Relaxed structures: PtS

In PtS, every Pt atom was replaced by Pd or Sn. Each began in the structure of PtS, and the atoms and the lattice relaxed within its symmetry.

PtS (P42/mmc), relaxed in SCAN (VASP):
{"group": "P4_2/mmc", "cell": {"a": 3.465, "c": 6.047}, "sites": [["Pt", "2c", 0, 0.5, 0], ["S", "2e", 0, 0, 0.25]]}

PdS (P42/mmc), relaxed in r2SCAN (VASP):
{"group": "P4_2/mmc", "cell": {"a": 3.497, "c": 6.163}, "sites": [["Pd", "2c", 0, 0.5, 0], ["S", "2e", 0, 0, 0.25]]}

PdS (P42/mmc), relaxed in LDA (VASP):
{"group": "P4_2/mmc", "cell": {"a": 3.441, "c": 6.076}, "sites": [["Pd", "2c", 0, 0.5, 0], ["S", "2e", 0, 0, 0.25]]}

PdS (P42/mmc), relaxed in SCAN (VASP):
{"group": "P4_2/mmc", "cell": {"a": 3.487, "c": 6.124}, "sites": [["Pd", "2c", 0, 0.5, 0], ["S", "2e", 0, 0, 0.25]]}

SnS (P42/mmc), unstable to distortion according to a learned potential, relaxed in r2SCAN (VASP):
{"group": "P4_2/mmc", "cell": {"a": 3.663, "c": 7.85}, "sites": [["S", "2e", 0, 0, 0.25], ["Sn", "2c", 0, 0.5, 0]]}

SnS (P42/mmc), unstable to distortion according to a learned potential, relaxed in PBEsol (Quantum ESPRESSO):
{"group": "P4_2/mmc", "cell": {"a": 3.61, "c": 7.842}, "sites": [["S", "2e", 0, 0, 0.25], ["Sn", "2c", 0, 0.5, 0]]}

SnS (P42/mmc), unstable to distortion according to a learned potential, relaxed in LDA (VASP):
{"group": "P4_2/mmc", "cell": {"a": 3.569, "c": 7.825}, "sites": [["S", "2e", 0, 0, 0.25], ["Sn", "2c", 0, 0.5, 0]]}

SnS (P42/mmc), unstable to distortion according to a learned potential, relaxed in SCAN (VASP):
{"group": "P4_2/mmc", "cell": {"a": 3.658, "c": 7.848}, "sites": [["S", "2e", 0, 0, 0.25], ["Sn", "2c", 0, 0.5, 0]]}

PdS (P42/mmc), held on the lattice of PtS, relaxed in r2SCAN (VASP):
{"group": "P4_2/mmc", "cell": {"a": 3.497, "c": 6.11}, "sites": [["Pd", "2c", 0, 0.5, 0], ["S", "2e", 0, 0, 0.25]]}

PdS (P42/mmc), held on the lattice of PtS, relaxed in LDA (VASP):
{"group": "P4_2/mmc", "cell": {"a": 3.45, "c": 6.065}, "sites": [["Pd", "2c", 0, 0.5, 0], ["S", "2e", 0, 0, 0.25]]}

PdS (P42/mmc), held on the lattice of PtS, relaxed in SCAN (VASP):
{"group": "P4_2/mmc", "cell": {"a": 3.465, "c": 6.048}, "sites": [["Pd", "2c", 0, 0.5, 0], ["S", "2e", 0, 0, 0.25]]}
